Relaxed structures: Ba3Nb2O8

In Ba3Nb2O8, one O atom in 16 (2-fold site) was replaced by H, As or Br. All runs used one cell of 26 atoms, in which the atoms and the lattice relaxed.

H substituting for O (2-fold site) in Ba3Nb2O8 (R-3m), 1 in 16, spin-polarized, relaxed in r2SCAN:
26
Lattice="3.0359 -5.2584 0 3.0359 5.2584 0 0 3.5056 14.208" pbc="T T T"
O 3.036 1.753 0.298
Nb 3.036 -1.753 1.551
O 3.036 -3.503 2.168
O 1.52 -0.878 2.168
O 4.552 -0.878 2.168
Ba 3.036 1.753 2.857
Ba 3.036 5.258 4.204
O 3.036 -0.005 4.943
O 1.513 2.632 4.943
O 4.558 2.632 4.943
Nb 3.036 -1.753 5.566
H 3.036 5.258 6.787
Ba 3.036 1.753 7.134
O 3.036 -1.753 7.398
Nb 3.036 5.258 8.629
O 1.512 0.873 9.266
O 4.56 0.873 9.266
O 3.036 3.512 9.266
Ba 3.036 -1.753 9.958
Ba 3.036 1.753 11.327
O 1.521 4.383 12.061
O 4.551 4.383 12.061
O 3.036 7.008 12.061
Nb 3.036 5.258 12.668
O 3.036 1.753 13.928
Ba 3.036 -1.753 14.187

H substituting for O (2-fold site) in Ba3Nb2O8 (R-3m), 1 in 16, spin-polarized, relaxed in PBEsol:
26
Lattice="3.0073 -5.2087 0 3.0073 5.2087 0 0 3.4725 14.0842" pbc="T T T"
O 3.007 1.736 0.307
Nb 3.007 -1.736 1.54
O 3.007 -3.485 2.153
O 1.492 -0.862 2.153
O 4.522 -0.862 2.153
Ba 3.007 1.736 2.838
Ba 3.007 5.209 4.172
O 3.007 0.008 4.896
O 1.51 2.6 4.896
O 4.504 2.6 4.896
Nb 3.007 -1.736 5.524
H 3.007 5.209 6.708
Ba 3.007 1.736 7.057
O 3.007 -1.736 7.354
Nb 3.007 5.209 8.547
O 1.504 0.868 9.189
O 4.511 0.868 9.189
O 3.007 3.473 9.189
Ba 3.007 -1.736 9.878
Ba 3.007 1.736 11.228
O 1.493 4.335 11.951
O 4.521 4.335 11.951
O 3.007 6.957 11.951
Nb 3.007 5.209 12.556
O 3.007 1.736 13.794
Ba 3.007 -1.736 14.068

As substituting for O (2-fold site) in Ba3Nb2O8 (R-3m), 1 in 16, spin-polarized, relaxed in r2SCAN:
26
Lattice="3.0335 -5.2542 0 3.0335 5.2542 0 0 3.5028 14.862" pbc="T T T"
O 3.033 1.751 0.296
Nb 3.033 -1.751 1.523
O 3.033 -3.501 2.126
O 1.518 -0.876 2.126
O 4.549 -0.876 2.126
Ba 3.033 1.751 2.933
Ba 3.033 5.254 4.064
O 3.033 -0.022 5.048
O 1.498 2.638 5.048
O 4.569 2.638 5.048
Nb 3.033 -1.751 5.74
As 3.033 5.254 7.059
Ba 3.033 1.751 7.271
O 3.033 -1.751 7.603
Nb 3.033 5.254 9.501
O 1.528 0.882 9.989
O 4.539 0.882 9.989
O 3.033 3.49 9.989
Ba 3.033 -1.751 10.445
Ba 3.033 1.751 12.014
O 1.524 4.383 12.678
O 4.543 4.383 12.678
O 3.033 6.997 12.678
Nb 3.033 5.254 13.315
O 3.033 1.751 14.559
Ba 3.033 -1.751 14.794

As substituting for O (2-fold site) in Ba3Nb2O8 (R-3m), 1 in 16, spin-polarized, relaxed in PBEsol:
26
Lattice="3.0026 -5.2007 0 3.0026 5.2007 0 0 3.4671 14.7388" pbc="T T T"
O 3.003 1.734 0.305
Nb 3.003 -1.734 1.51
O 3.003 -3.481 2.112
O 1.489 -0.86 2.112
O 4.516 -0.86 2.112
Ba 3.003 1.734 2.912
Ba 3.003 5.201 4.03
O 3.003 -0.007 5.006
O 1.495 2.604 5.006
O 4.51 2.604 5.006
Nb 3.003 -1.734 5.703
As 3.003 5.201 6.987
Ba 3.003 1.734 7.203
O 3.003 -1.734 7.564
Nb 3.003 5.201 9.422
O 1.527 0.882 9.906
O 4.478 0.882 9.906
O 3.003 3.437 9.906
Ba 3.003 -1.734 10.362
Ba 3.003 1.734 11.91
O 1.495 4.33 12.566
O 4.511 4.33 12.566
O 3.003 6.942 12.566
Nb 3.003 5.201 13.201
O 3.003 1.734 14.426
Ba 3.003 -1.734 14.669

Br substituting for O (2-fold site) in Ba3Nb2O8 (R-3m), 1 in 16, spin-polarized, relaxed in r2SCAN:
26
Lattice="3.0544 -5.2903 0 3.0544 5.2903 0 0 3.5269 14.6593" pbc="T T T"
O 3.054 1.763 0.311
Nb 3.054 -1.763 1.508
O 3.054 -3.521 2.103
O 1.532 -0.885 2.103
O 4.577 -0.885 2.103
Ba 3.054 1.763 2.951
Ba 3.054 5.29 3.989
O 3.054 -0.026 5.012
O 1.505 2.658 5.012
O 4.604 2.658 5.012
Nb 3.054 -1.763 5.672
Br 3.054 5.29 6.945
O 3.054 -1.763 7.534
Ba 3.054 1.763 7.455
Nb 3.054 5.29 9.424
O 1.594 0.92 9.754
O 4.515 0.92 9.754
O 3.054 3.45 9.754
Ba 3.054 -1.763 10.256
Ba 3.054 1.763 11.777
O 1.549 4.421 12.475
O 4.559 4.421 12.475
O 3.054 7.028 12.475
Nb 3.054 5.29 13.13
O 3.054 1.763 14.348
Ba 3.054 -1.763 14.568

Br substituting for O (2-fold site) in Ba3Nb2O8 (R-3m), 1 in 16, spin-polarized, relaxed in PBEsol:
26
Lattice="3.0237 -5.2373 0 3.0237 5.2373 0 0 3.4915 14.5329" pbc="T T T"
O 3.024 1.746 0.319
Nb 3.024 -1.746 1.496
O 3.024 -3.502 2.087
O 1.503 -0.868 2.087
O 4.544 -0.868 2.087
Ba 3.024 1.746 2.93
Ba 3.024 5.237 3.957
O 3.024 -0.01 4.971
O 1.503 2.623 4.971
O 4.544 2.623 4.971
Nb 3.024 -1.746 5.631
Br 3.024 5.237 6.87
Ba 3.024 1.746 7.384
O 3.024 -1.746 7.491
Nb 3.024 5.237 9.322
O 1.584 0.915 9.673
O 4.463 0.915 9.673
O 3.024 3.408 9.673
Ba 3.024 -1.746 10.177
Ba 3.024 1.746 11.674
O 1.519 4.369 12.361
O 4.528 4.369 12.361
O 3.024 6.974 12.361
Nb 3.024 5.237 13.012
O 3.024 1.746 14.21
Ba 3.024 -1.746 14.444
